Relaxed structures: InB3N4

Biaxial strain was applied to InB3N4 in the (010) plane. Positive strain is tensile. Indices refer to the conventional cell of the ordered crystal (Amm2). The atoms and the rest of the lattice relaxed, so that the only stress is the imposed one.

InB3N4 (Amm2), relaxed in HSE06 (VASP):
{"group": "Amm2", "cell": {"a": 2.64, "b": 7.074, "c": 8.317}, "sites": [["B", "2b", 0.5, 0, 0.9237], ["B", "4d", 0, 0.1761, 0.2224], ["In", "2b", 0.5, 0, 0.526], ["N", "2a", 0, 0, 0.3235], ["N", "2a", 0, 0, 0.9297], ["N", "4e", 0.5, 0.2459, 0.6761]]}

InB3N4 (Amm2), relaxed in PBEsol (VASP):
{"group": "Amm2", "cell": {"a": 2.648, "b": 7.146, "c": 8.191}, "sites": [["B", "2b", 0.5, 0, 0.9153], ["B", "4d", 0, 0.1765, 0.2212], ["In", "2b", 0.5, 0, 0.5263], ["N", "2a", 0, 0, 0.3204], ["N", "2a", 0, 0, 0.9359], ["N", "4e", 0.5, 0.2424, 0.6799]]}

InB3N4 (Amm2), relaxed in TPSS (VASP):
{"group": "Amm2", "cell": {"a": 2.653, "b": 7.184, "c": 8.357}, "sites": [["B", "2b", 0.5, 0, 0.9222], ["B", "4d", 0, 0.1751, 0.2224], ["In", "2b", 0.5, 0, 0.5282], ["N", "2a", 0, 0, 0.3216], ["N", "2a", 0, 0, 0.9289], ["N", "4e", 0.5, 0.2478, 0.6771]]}

InB3N4 (Amm2), -0.75% biaxial strain in the (010) plane, relaxed in HSE06 (VASP):
{"group": "Amm2", "cell": {"a": 2.62, "b": 7.123, "c": 8.253}, "sites": [["B", "2b", 0.5, 0, 0.9216], ["B", "4d", 0, 0.1759, 0.2221], ["In", "2b", 0.5, 0, 0.5268], ["N", "2a", 0, 0, 0.3222], ["N", "2a", 0, 0, 0.9314], ["N", "4e", 0.5, 0.2446, 0.6769]]}

InB3N4 (Amm2), -0.75% biaxial strain in the (010) plane, relaxed in PBEsol (VASP):
{"group": "Amm2", "cell": {"a": 2.629, "b": 7.186, "c": 8.13}, "sites": [["B", "2b", 0.5, 0, 0.9127], ["B", "4d", 0, 0.1765, 0.2204], ["In", "2b", 0.5, 0, 0.5265], ["N", "2a", 0, 0, 0.3186], ["N", "2a", 0, 0, 0.9392], ["N", "4e", 0.5, 0.2405, 0.6811]]}

InB3N4 (Amm2), -0.75% biaxial strain in the (010) plane, relaxed in r2SCAN (VASP):
{"group": "Amm2", "cell": {"a": 2.623, "b": 7.144, "c": 8.312}, "sites": [["B", "2b", 0.5, 0, 0.9225], ["B", "4d", 0, 0.1755, 0.2224], ["In", "2b", 0.5, 0, 0.5276], ["N", "2a", 0, 0, 0.322], ["N", "2a", 0, 0, 0.9298], ["N", "4e", 0.5, 0.2463, 0.6767]]}

InB3N4 (Amm2), -0.75% biaxial strain in the (010) plane, relaxed in TPSS (VASP):
{"group": "Amm2", "cell": {"a": 2.633, "b": 7.236, "c": 8.294}, "sites": [["B", "2b", 0.5, 0, 0.92], ["B", "4d", 0, 0.1749, 0.2221], ["In", "2b", 0.5, 0, 0.5291], ["N", "2a", 0, 0, 0.3202], ["N", "2a", 0, 0, 0.9306], ["N", "4e", 0.5, 0.2466, 0.678]]}

InB3N4 (Amm2), +0.75% biaxial strain in the (010) plane, relaxed in HSE06 (VASP):
{"group": "Amm2", "cell": {"a": 2.66, "b": 7.024, "c": 8.378}, "sites": [["B", "2b", 0.5, 0, 0.925], ["B", "4d", 0, 0.1764, 0.2228], ["In", "2b", 0.5, 0, 0.525], ["N", "2a", 0, 0, 0.3246], ["N", "2a", 0, 0, 0.9287], ["N", "4e", 0.5, 0.2468, 0.6755]]}

InB3N4 (Amm2), +0.75% biaxial strain in the (010) plane, relaxed in PBEsol (VASP):
{"group": "Amm2", "cell": {"a": 2.668, "b": 7.102, "c": 8.253}, "sites": [["B", "2b", 0.5, 0, 0.9186], ["B", "4d", 0, 0.1765, 0.2218], ["In", "2b", 0.5, 0, 0.5259], ["N", "2a", 0, 0, 0.3221], ["N", "2a", 0, 0, 0.9328], ["N", "4e", 0.5, 0.2445, 0.6785]]}

InB3N4 (Amm2), +0.75% biaxial strain in the (010) plane, relaxed in r2SCAN (VASP):
{"group": "Amm2", "cell": {"a": 2.663, "b": 7.041, "c": 8.437}, "sites": [["B", "2b", 0.5, 0, 0.925], ["B", "4d", 0, 0.1761, 0.2231], ["In", "2b", 0.5, 0, 0.5255], ["N", "2a", 0, 0, 0.3242], ["N", "2a", 0, 0, 0.9278], ["N", "4e", 0.5, 0.2479, 0.6756]]}

InB3N4 (Amm2), +0.75% biaxial strain in the (010) plane, relaxed in TPSS (VASP):
{"group": "Amm2", "cell": {"a": 2.673, "b": 7.131, "c": 8.419}, "sites": [["B", "2b", 0.5, 0, 0.9236], ["B", "4d", 0, 0.1754, 0.2228], ["In", "2b", 0.5, 0, 0.527], ["N", "2a", 0, 0, 0.3227], ["N", "2a", 0, 0, 0.9279], ["N", "4e", 0.5, 0.2486, 0.6766]]}

InB3N4 (Amm2), +1.5% biaxial strain in the (010) plane, relaxed in HSE06 (VASP):
{"group": "Amm2", "cell": {"a": 2.68, "b": 6.972, "c": 8.441}, "sites": [["B", "2b", 0.5, 0, 0.926], ["B", "4d", 0, 0.1768, 0.2231], ["In", "2b", 0.5, 0, 0.5239], ["N", "2a", 0, 0, 0.3256], ["N", "2a", 0, 0, 0.9281], ["N", "4e", 0.5, 0.2475, 0.6751]]}

InB3N4 (Amm2), +1.5% biaxial strain in the (010) plane, relaxed in PBEsol (VASP):
{"group": "Amm2", "cell": {"a": 2.688, "b": 7.052, "c": 8.315}, "sites": [["B", "2b", 0.5, 0, 0.9219], ["B", "4d", 0, 0.1767, 0.2223], ["In", "2b", 0.5, 0, 0.5252], ["N", "2a", 0, 0, 0.3234], ["N", "2a", 0, 0, 0.9306], ["N", "4e", 0.5, 0.2462, 0.6772]]}

InB3N4 (Amm2), +1.5% biaxial strain in the (010) plane, relaxed in r2SCAN (VASP):
{"group": "Amm2", "cell": {"a": 2.683, "b": 6.989, "c": 8.5}, "sites": [["B", "2b", 0.5, 0, 0.9258], ["B", "4d", 0, 0.1765, 0.2233], ["In", "2b", 0.5, 0, 0.5243], ["N", "2a", 0, 0, 0.3251], ["N", "2a", 0, 0, 0.9274], ["N", "4e", 0.5, 0.2485, 0.6753]]}

InB3N4 (Amm2), +1.5% biaxial strain in the (010) plane, relaxed in TPSS (VASP):
{"group": "Amm2", "cell": {"a": 2.693, "b": 7.076, "c": 8.482}, "sites": [["B", "2b", 0.5, 0, 0.9248], ["B", "4d", 0, 0.1759, 0.223], ["In", "2b", 0.5, 0, 0.5258], ["N", "2a", 0, 0, 0.3236], ["N", "2a", 0, 0, 0.9274], ["N", "4e", 0.5, 0.2492, 0.6762]]}

InB3N4 (Amm2), +1.5% biaxial strain in the (010) plane, other dimensions held, relaxed in HSE06 (VASP):
{"group": "Amm2", "cell": {"a": 2.68, "b": 7.076, "c": 8.441}, "sites": [["B", "2b", 0.5, 0, 0.9257], ["B", "4d", 0, 0.1761, 0.2228], ["In", "2b", 0.5, 0, 0.5248], ["N", "2a", 0, 0, 0.3244], ["N", "2a", 0, 0, 0.9283], ["N", "4e", 0.5, 0.2476, 0.6756]]}

InB3N4 (Amm2), +1.5% biaxial strain in the (010) plane, other dimensions held, relaxed in PBEsol (VASP):
{"group": "Amm2", "cell": {"a": 2.688, "b": 7.146, "c": 8.315}, "sites": [["B", "2b", 0.5, 0, 0.9225], ["B", "4d", 0, 0.176, 0.222], ["In", "2b", 0.5, 0, 0.5263], ["N", "2a", 0, 0, 0.3224], ["N", "2a", 0, 0, 0.9302], ["N", "4e", 0.5, 0.247, 0.6772]]}

InB3N4 (Amm2), +1.5% biaxial strain in the (010) plane, other dimensions held, relaxed in r2SCAN (VASP):
{"group": "Amm2", "cell": {"a": 2.683, "b": 7.093, "c": 8.5}, "sites": [["B", "2b", 0.5, 0, 0.9253], ["B", "4d", 0, 0.1758, 0.2231], ["In", "2b", 0.5, 0, 0.5253], ["N", "2a", 0, 0, 0.3239], ["N", "2a", 0, 0, 0.9275], ["N", "4e", 0.5, 0.2486, 0.6759]]}

InB3N4 (Amm2), +1.5% biaxial strain in the (010) plane, other dimensions held, relaxed in TPSS (VASP):
{"group": "Amm2", "cell": {"a": 2.693, "b": 7.183, "c": 8.482}, "sites": [["B", "2b", 0.5, 0, 0.9243], ["B", "4d", 0, 0.1751, 0.2228], ["In", "2b", 0.5, 0, 0.527], ["N", "2a", 0, 0, 0.3224], ["N", "2a", 0, 0, 0.9273], ["N", "4e", 0.5, 0.2496, 0.6767]]}
